Relaxed structures: NbRuIrCo

In NbRuIrCo, every Co atom was replaced by Cu or Mo. Each began in the structure of NbRuIrCo, and the atoms and the lattice relaxed within its symmetry.

NbRuIrCo (Pmmm), relaxed in LDA (VASP):
{"group": "Pmmm", "cell": {"a": 3.74, "b": 3.745, "c": 3.809}, "sites": [["Co", "1g", 0, 0.5, 0.5], ["Ir", "1d", 0.5, 0, 0.5], ["Nb", "1a", 0, 0, 0], ["Ru", "1f", 0.5, 0.5, 0]]}

NbRuIrCo (Pmmm), relaxed in SCAN (VASP):
{"group": "Pmmm", "cell": {"a": 3.764, "b": 3.768, "c": 3.824}, "sites": [["Co", "1d", 0.5, 0, 0.5], ["Ir", "1g", 0, 0.5, 0.5], ["Nb", "1a", 0, 0, 0], ["Ru", "1f", 0.5, 0.5, 0]]}

NbRuIrCo (Pmmm), relaxed in mBEEF (VASP):
{"group": "Pmmm", "cell": {"a": 3.733, "b": 3.764, "c": 3.821}, "sites": [["Co", "1g", 0, 0.5, 0.5], ["Ir", "1d", 0.5, 0, 0.5], ["Nb", "1a", 0, 0, 0], ["Ru", "1f", 0.5, 0.5, 0]]}

NbRuIrCo (Pmmm), relaxed in HSEsol (our DFT code):
{"group": "Pmmm", "cell": {"a": 3.71, "b": 3.75, "c": 3.816}, "sites": [["Co", "1g", 0, 0.5, 0.5], ["Ir", "1d", 0.5, 0, 0.5], ["Nb", "1a", 0, 0, 0], ["Ru", "1f", 0.5, 0.5, 0]]}

NbRuIrCo (Pmmm), relaxed in HSE06 (our DFT code):
{"group": "Pmmm", "cell": {"a": 3.729, "b": 3.78, "c": 3.844}, "sites": [["Co", "1g", 0, 0.5, 0.5], ["Ir", "1d", 0.5, 0, 0.5], ["Nb", "1a", 0, 0, 0], ["Ru", "1f", 0.5, 0.5, 0]]}

NbRuIrCo (Pmmm), relaxed in vdW-DF-C09 (SIESTA):
{"group": "Pmmm", "cell": {"a": 3.765, "b": 3.776, "c": 3.834}, "sites": [["Co", "1g", 0, 0.5, 0.5], ["Ir", "1d", 0.5, 0, 0.5], ["Nb", "1a", 0, 0, 0], ["Ru", "1f", 0.5, 0.5, 0]]}

NbRuIrCu (Pmmm), relaxed in LDA (VASP):
{"group": "Pmmm", "cell": {"a": 3.612, "b": 3.857, "c": 3.943}, "sites": [["Cu", "1g", 0, 0.5, 0.5], ["Ir", "1d", 0.5, 0, 0.5], ["Nb", "1a", 0, 0, 0], ["Ru", "1f", 0.5, 0.5, 0]]}

NbRuIrCu (Pmmm), relaxed in SCAN (VASP):
{"group": "Pmmm", "cell": {"a": 3.644, "b": 3.878, "c": 3.95}, "sites": [["Cu", "1g", 0, 0.5, 0.5], ["Ir", "1d", 0.5, 0, 0.5], ["Nb", "1a", 0, 0, 0], ["Ru", "1f", 0.5, 0.5, 0]]}

NbRuIrCu (Pmmm), relaxed in mBEEF (VASP):
{"group": "Pmmm", "cell": {"a": 3.603, "b": 3.891, "c": 3.948}, "sites": [["Cu", "1g", 0, 0.5, 0.5], ["Ir", "1d", 0.5, 0, 0.5], ["Nb", "1a", 0, 0, 0], ["Ru", "1f", 0.5, 0.5, 0]]}

NbRuIrCu (Pmmm), relaxed in HSEsol (our DFT code):
{"group": "Pmmm", "cell": {"a": 3.519, "b": 3.913, "c": 3.988}, "sites": [["Cu", "1g", 0, 0.5, 0.5], ["Ir", "1d", 0.5, 0, 0.5], ["Nb", "1a", 0, 0, 0], ["Ru", "1f", 0.5, 0.5, 0]]}

NbRuIrCu (Pmmm), relaxed in HSE06 (our DFT code):
{"group": "Pmmm", "cell": {"a": 3.534, "b": 3.951, "c": 4.02}, "sites": [["Cu", "1g", 0, 0.5, 0.5], ["Ir", "1d", 0.5, 0, 0.5], ["Nb", "1a", 0, 0, 0], ["Ru", "1f", 0.5, 0.5, 0]]}

NbRuIrCu (Pmmm), relaxed in vdW-DF-C09 (SIESTA):
{"group": "Pmmm", "cell": {"a": 3.626, "b": 3.893, "c": 3.975}, "sites": [["Cu", "1g", 0, 0.5, 0.5], ["Ir", "1d", 0.5, 0, 0.5], ["Nb", "1a", 0, 0, 0], ["Ru", "1f", 0.5, 0.5, 0]]}

NbRuIrMo (Pmmm), unstable to distortion according to a learned potential, relaxed in LDA (VASP):
{"group": "Pmmm", "cell": {"a": 3.817, "b": 3.919, "c": 3.942}, "sites": [["Ir", "1f", 0.5, 0.5, 0], ["Mo", "1g", 0, 0.5, 0.5], ["Nb", "1a", 0, 0, 0], ["Ru", "1d", 0.5, 0, 0.5]]}

NbRuIrMo (Pmmm), unstable to distortion according to a learned potential, relaxed in SCAN (VASP):
{"group": "Pmmm", "cell": {"a": 3.824, "b": 3.956, "c": 3.964}, "sites": [["Ir", "1f", 0.5, 0.5, 0], ["Mo", "1g", 0, 0.5, 0.5], ["Nb", "1a", 0, 0, 0], ["Ru", "1d", 0.5, 0, 0.5]]}

NbRuIrMo (Pmmm), unstable to distortion according to a learned potential, relaxed in mBEEF (VASP):
{"group": "Pmmm", "cell": {"a": 3.798, "b": 3.943, "c": 3.964}, "sites": [["Ir", "1f", 0.5, 0.5, 0], ["Mo", "1g", 0, 0.5, 0.5], ["Nb", "1a", 0, 0, 0], ["Ru", "1d", 0.5, 0, 0.5]]}

NbRuIrMo (Pmmm), unstable to distortion according to a learned potential, relaxed in HSEsol (our DFT code):
{"group": "Pmmm", "cell": {"a": 3.765, "b": 3.944, "c": 3.959}, "sites": [["Ir", "1f", 0.5, 0.5, 0], ["Mo", "1g", 0, 0.5, 0.5], ["Nb", "1a", 0, 0, 0], ["Ru", "1d", 0.5, 0, 0.5]]}

NbRuIrMo (Pmmm), unstable to distortion according to a learned potential, relaxed in HSE06 (our DFT code):
{"group": "Pmmm", "cell": {"a": 3.785, "b": 3.97, "c": 3.986}, "sites": [["Ir", "1f", 0.5, 0.5, 0], ["Mo", "1g", 0, 0.5, 0.5], ["Nb", "1a", 0, 0, 0], ["Ru", "1d", 0.5, 0, 0.5]]}

NbRuIrMo (Pmmm), unstable to distortion according to a learned potential, relaxed in vdW-DF-C09 (SIESTA):
{"group": "Pmmm", "cell": {"a": 3.827, "b": 3.951, "c": 3.977}, "sites": [["Ir", "1f", 0.5, 0.5, 0], ["Mo", "1g", 0, 0.5, 0.5], ["Nb", "1a", 0, 0, 0], ["Ru", "1d", 0.5, 0, 0.5]]}

NbRuIrMo (Pmmm), held on the lattice of NbRuIrCo, relaxed in LDA (VASP):
{"group": "Pmmm", "cell": {"a": 3.74, "b": 3.745, "c": 3.809}, "sites": [["Ir", "1d", 0.5, 0, 0.5], ["Mo", "1g", 0, 0.5, 0.5], ["Nb", "1a", 0, 0, 0], ["Ru", "1f", 0.5, 0.5, 0]]}

NbRuIrMo (Pmmm), held on the lattice of NbRuIrCo, relaxed in SCAN (VASP):
{"group": "Pmmm", "cell": {"a": 3.764, "b": 3.768, "c": 3.824}, "sites": [["Ir", "1g", 0, 0.5, 0.5], ["Mo", "1d", 0.5, 0, 0.5], ["Nb", "1a", 0, 0, 0], ["Ru", "1f", 0.5, 0.5, 0]]}

NbRuIrMo (Pmmm), held on the lattice of NbRuIrCo, relaxed in mBEEF (VASP):
{"group": "Pmmm", "cell": {"a": 3.733, "b": 3.764, "c": 3.821}, "sites": [["Ir", "1d", 0.5, 0, 0.5], ["Mo", "1g", 0, 0.5, 0.5], ["Nb", "1a", 0, 0, 0], ["Ru", "1f", 0.5, 0.5, 0]]}

NbRuIrMo (Pmmm), held on the lattice of NbRuIrCo, relaxed in HSEsol (our DFT code):
{"group": "Pmmm", "cell": {"a": 3.708, "b": 3.749, "c": 3.818}, "sites": [["Ir", "1d", 0.5, 0, 0.5], ["Mo", "1g", 0, 0.5, 0.5], ["Nb", "1a", 0, 0, 0], ["Ru", "1f", 0.5, 0.5, 0]]}

NbRuIrMo (Pmmm), held on the lattice of NbRuIrCo, relaxed in HSE06 (our DFT code):
{"group": "Pmmm", "cell": {"a": 3.73, "b": 3.778, "c": 3.844}, "sites": [["Ir", "1d", 0.5, 0, 0.5], ["Mo", "1g", 0, 0.5, 0.5], ["Nb", "1a", 0, 0, 0], ["Ru", "1f", 0.5, 0.5, 0]]}

NbRuIrMo (Pmmm), held on the lattice of NbRuIrCo, relaxed in vdW-DF-C09 (SIESTA):
{"group": "Pmmm", "cell": {"a": 3.764, "b": 3.776, "c": 3.835}, "sites": [["Ir", "1d", 0.5, 0, 0.5], ["Mo", "1g", 0, 0.5, 0.5], ["Nb", "1a", 0, 0, 0], ["Ru", "1f", 0.5, 0.5, 0]]}
